Relaxed structures: Ga7Te10

Hydrostatic pressure was applied to Ga7Te10. The atoms and the lattice relaxed at each pressure.

Ga7Te10 (R32), at 2 GPa, relaxed in r2SCAN (VASP):
{"group": "R32", "cell": {"a": 14.166, "c": 17.707}, "sites": [["Ga", "6c", 0, 0, 0.431], ["Ga", "18f", 0.0024, 0.4178, 0.2487], ["Ga", "18f", 0.081, 0.1937, 0.7682], ["Te", "6c", 0, 0, 0.1673], ["Te", "9d", 0, 0.1673, 0], ["Te", "9e", 0, 0.5917, 0.5], ["Te", "18f", 0.0315, 0.4663, 0.8969], ["Te", "18f", 0.0494, 0.8571, 0.6271]]}

Ga7Te10 (R32), at 2 GPa, relaxed in PBEsol (GPAW):
{"group": "R32", "cell": {"a": 13.903, "c": 17.49}, "sites": [["Ga", "6c", 0, 0, 0.4305], ["Ga", "18f", 0.0007, 0.4192, 0.2486], ["Ga", "18f", 0.0838, 0.1945, 0.768], ["Te", "6c", 0, 0, 0.1632], ["Te", "9d", 0, 0.1609, 0], ["Te", "9e", 0, 0.5995, 0.5], ["Te", "18f", 0.0312, 0.4678, 0.8994], ["Te", "18f", 0.043, 0.8493, 0.6268]]}

Ga7Te10 (R32), at 4 GPa, relaxed in r2SCAN (VASP):
{"group": "R32", "cell": {"a": 13.911, "c": 17.477}, "sites": [["Ga", "6c", 0, 0, 0.431], ["Ga", "18f", 0.0006, 0.4188, 0.2485], ["Ga", "18f", 0.0829, 0.1944, 0.7676], ["Te", "6c", 0, 0, 0.1659], ["Te", "9d", 0, 0.1627, 0], ["Te", "9e", 0, 0.5961, 0.5], ["Te", "18f", 0.0311, 0.4665, 0.8986], ["Te", "18f", 0.0454, 0.852, 0.6266]]}

Ga7Te10 (R32), at 4 GPa, relaxed in PBEsol (GPAW):
{"group": "R32", "cell": {"a": 13.671, "c": 17.277}, "sites": [["Ga", "6c", 0, 0, 0.4304], ["Ga", "18f", 0.001, 0.4211, 0.7517], ["Ga", "18f", 0.0855, 0.1953, 0.7672], ["Te", "6c", 0, 0, 0.1624], ["Te", "9d", 0, 0.1567, 0], ["Te", "9e", 0, 0.6035, 0.5], ["Te", "18f", 0.0308, 0.4679, 0.901], ["Te", "18f", 0.0395, 0.8445, 0.6261]]}

Ga7Te10 (R32), at 6 GPa, relaxed in r2SCAN (VASP):
{"group": "R32", "cell": {"a": 13.706, "c": 17.292}, "sites": [["Ga", "6c", 0, 0, 0.4309], ["Ga", "18f", 0.0013, 0.4206, 0.752], ["Ga", "18f", 0.0848, 0.1952, 0.7664], ["Te", "6c", 0, 0, 0.1657], ["Te", "9d", 0, 0.159, 0], ["Te", "9e", 0, 0.5995, 0.5], ["Te", "18f", 0.0311, 0.4664, 0.9001], ["Te", "18f", 0.0426, 0.8479, 0.6256]]}

Ga7Te10 (R32), at 6 GPa, relaxed in PBEsol (GPAW):
{"group": "R32", "cell": {"a": 13.498, "c": 17.097}, "sites": [["Ga", "6c", 0, 0, 0.4302], ["Ga", "18f", 0.0017, 0.4224, 0.7517], ["Ga", "18f", 0.0863, 0.1959, 0.7667], ["Te", "6c", 0, 0, 0.1617], ["Te", "9d", 0, 0.1543, 0], ["Te", "9e", 0, 0.6061, 0.5], ["Te", "18f", 0.0305, 0.4683, 0.9019], ["Te", "18f", 0.037, 0.8412, 0.6258]]}

Ga7Te10 (R32), at 8 GPa, relaxed in r2SCAN (VASP):
{"group": "R32", "cell": {"a": 13.545, "c": 17.133}, "sites": [["Ga", "6c", 0, 0, 0.4308], ["Ga", "18f", 0.0021, 0.4224, 0.7521], ["Ga", "18f", 0.0855, 0.1958, 0.7661], ["Te", "6c", 0, 0, 0.1651], ["Te", "9d", 0, 0.1568, 0], ["Te", "9e", 0, 0.6017, 0.5], ["Te", "18f", 0.0305, 0.4664, 0.9011], ["Te", "18f", 0.0402, 0.845, 0.6254]]}

Ga7Te10 (R32), at 8 GPa, relaxed in PBEsol (GPAW):
{"group": "R32", "cell": {"a": 13.357, "c": 16.938}, "sites": [["Ga", "6c", 0, 0, 0.43], ["Ga", "18f", 0.002, 0.4231, 0.7517], ["Ga", "18f", 0.0868, 0.1965, 0.7665], ["Te", "6c", 0, 0, 0.1611], ["Te", "9d", 0, 0.1526, 0], ["Te", "9e", 0, 0.608, 0.5], ["Te", "18f", 0.0302, 0.4687, 0.9025], ["Te", "18f", 0.0352, 0.8387, 0.6256]]}
